Monoclinic AsPS3 from first principles

The starting structure is that of As2S3 (P2_1/c), with half of the As replaced by P in one ordered arrangement.

Method
Structure relaxed by PBE+D3(BJ) in our DFT code. Also run on that structure: the hybrid HSE06@PBE (GPAW) and r2SCAN+D4 (our DFT code). Relaxed separately: the machine-learned potential PET-OMat-S+D3(BJ).

Computing times, on virtual CPUs of a shared Intel Xeon (Granite Rapids) server
Method | k-points | One run
PBE+D3(BJ) (our DFT code) | 5×2×2 | 1.7 min on 1 CPU
r2SCAN+D4 (our DFT code) | 5×2×2 | 73 s on 1 CPU
HSE06@PBE (GPAW) | 3×1×1 | not given
PET-OMat-S+D3(BJ) | n/a | under 1 s on 1 CPU
One run is the wall time to compute the 20-atom cell from scratch, at fixed geometry with those k-points, plus any analysis of its bands, orbitals and charges, which differs between methods.

The formation energy's elemental references include orthorhombic P and the S8 molecule.

Structure
The crystal is monoclinic, P21/c (No. 14), with a = 4.140 Å, b = 9.397 Å, c = 11.800 Å, β = 109.1°. Its sites are P 4e (0.083, 0.207, 0.2272); S 4e (0.069, 0.801, 0.1313), 4e (0.154, 0.405, 0.1479), 4e (0.630, 0.125, 0.0984); As 4e (0.375, 0.326, 0.0019). As has 3 S at 2.28 to 2.32 Å; P has 3 S at 2.13 to 2.16 Å.

Stability
At 0 K, PET-OMat-S+D3(BJ) finds no imaginary vibration in a supercell of 80 atoms.

Properties
Property | Method and value
Band gap (eV) | PBE+D3(BJ) gives 1.60, HSE06@PBE gives 2.48, r2SCAN+D4 gives 1.87
Formation energy (eV/atom) | PBE+D3(BJ) gives −0.228, PET-OMat-S+D3(BJ) gives −0.228
Volume per atom (Å³) | PBE+D3(BJ) gives 21.69, PET-OMat-S+D3(BJ) gives 21.84
Bulk modulus (GPa) | PET-OMat-S+D3(BJ) gives 20
Harmonic-mean electron mass (m_e) | r2SCAN+D4 gives 0.945
Harmonic-mean hole mass (m_e) | r2SCAN+D4 gives 1.15

In PBE+D3(BJ) the gap is indirect; the valence edge is mainly S p; the conduction edge is mainly As p and S p.